Computed properties of SrCaAgMg (Pm)

This crystal was modelled from Sr2AgAl (P21/m) by replacing Al by Mg, then making a 1 + 1 superlattice of Sr and Ca (010) planes (on the ordered crystal's own axes).

We optimised the atoms and lattice with plane-wave r2SCAN in our DFT code, keeping the symmetry. For comparison we relaxed it with the hybrid HSE06 (our DFT code) and PBEsol (our DFT code).

Computing times, on virtual CPUs of a shared AMD EPYC server
Method | k-points | One run
r2SCAN (our DFT code) | 9×7×5 | 3 min on 1 CPU
r2SCAN (GPAW) | 9×7×5 | not given
PBEsol (our DFT code) | 9×7×5 | 2 min on 1 CPU
v2-sregTM (VASP) | 9×7×5 | not given
r2SCAN+D3(BJ) (our DFT code) | 9×7×5 | 1.9 min on 1 CPU
HSE06 (our DFT code) | 9×7×5 | 86 s on 12 CPUs
One run is the wall time to compute the 8-atom cell from scratch, at fixed geometry with those k-points, plus any analysis of its bands, orbitals and charges, which differs between methods.

HSE06 tends to make a metal's bands too wide and its moments too large, so a GGA is often nearer to measurement. The density of states is a broadened average over interpolated bands, and can be 20% or more from the value at the Fermi level itself. The k-mesh alone can make changes of about 3% in the density of states, so its trend here is hardly resolved.

data_SrCaAgMg
_symmetry_space_group_name_H-M 'Pm'
_symmetry_Int_Tables_number 6
_cell_length_a 6.578
_cell_length_b 4.652
_cell_length_c 9.157
_cell_angle_alpha 90
_cell_angle_beta 110.99
_cell_angle_gamma 90
loop_
_atom_site_label
_atom_site_fract_x
_atom_site_fract_y
_atom_site_fract_z
Mg1 0.3719 0 0.2234
Mg2 0.6428 0.5 0.7798
Ca1 0.7879 0 0.5627
Sr1 0.1871 0.5 0.4333
Ca2 0.7781 0 0.0795
Sr2 0.2165 0.5 0.9173
Ag1 0.3877 0 0.7173
Ag2 0.6279 0.5 0.2867

Property | r2SCAN | HSE06 | PBEsol
Formation energy (eV/atom) | −0.135 | −0.136 | −0.144
Volume per atom (Å³) | 32.70 | 33.51 | 31.28
Density of states within 0.4 eV of E_F (states/eV per atom) | 0.72 | 0.64 | 0.77

It has no band gap in r2SCAN. It has none in HSE06 either. Local-orbital vdW-DF-cx in the program SIESTA has no result, as it relaxes the crystal to another structure.

At 0 K, the machine-learned potential PET-MAD-S 1.6 finds no imaginary vibration in a supercell of 32 atoms.